Orthorhombic InGaAlP3 from first principles

InGaAlP3 was modelled from InGaAlSb3 (Pmm2; itself made from GaSb by substitution) by replacing Sb by P.

Method
We optimised the atoms and lattice with plane-wave PBEsol in VASP, keeping the symmetry. We then ran the hybrid HSE06 (VASP) and revPBE+SOC (GPAW) on the result. For comparison we relaxed it with the machine-learned potential PET-OMat-S.

Computing times, on virtual CPUs of a shared server
Method | k-points | One run
PBEsol (VASP) | 7×7×2 | not given
revPBE+SOC (GPAW) | 7×7×2 | 6.6 min on 2 CPUs
SCAN (VASP) | 7×7×2 | not given
HSE06 (VASP) | 4×4×1 | not given
PET-OMat-S | n/a | under 1 s on 1 CPU
One run is the wall time to compute the 12-atom cell from scratch, at fixed geometry with those k-points, plus any analysis of its bands, orbitals and charges, which differs between methods.

The formation energy's elemental references include orthorhombic P.

Structure
The crystal is orthorhombic (Pmm2). Its primitive cell in POSCAR format:
InGaAlP3
1.0
3.9482 0 0
0 3.9517 0
0 0 16.8277
Al Ga In P
2 2 2 6
Direct
0.5 0.5 0.5081
0 0 0.6669
0.5 0.5 0.1665
0.5 0.5 0.8252
0 0 0.9958
0 0 0.3372
0.5 0 0.0885
0 0.5 0.2447
0.5 0 0.43
0 0.5 0.5876
0.5 0 0.7461
0 0.5 0.9034

Al has 4 P at 2.37 to 2.39 Å; In has 4 P at 2.51 to 2.52 Å; Ga has 4 P at 2.37 to 2.38 Å.

Properties
Band gap (eV): PBEsol gives 1.21, HSE06 gives 2.06, revPBE+SOC gives 1.39
Formation energy (eV/atom): PBEsol gives −0.375, PET-OMat-S gives −0.409
Volume per atom (Å³): PBEsol gives 21.88, PET-OMat-S gives 22.60
Bulk modulus (GPa): PET-OMat-S gives 72
Harmonic-mean electron mass (m_e): PBEsol gives 0.250
Harmonic-mean hole mass (m_e): PBEsol gives 0.24

In PBEsol the gap is direct; the valence edge is mainly P p; the conduction edge is mainly P s and Ga s.

Stability
At 0 K, PET-OMat-S finds no imaginary vibration in a supercell of 48 atoms.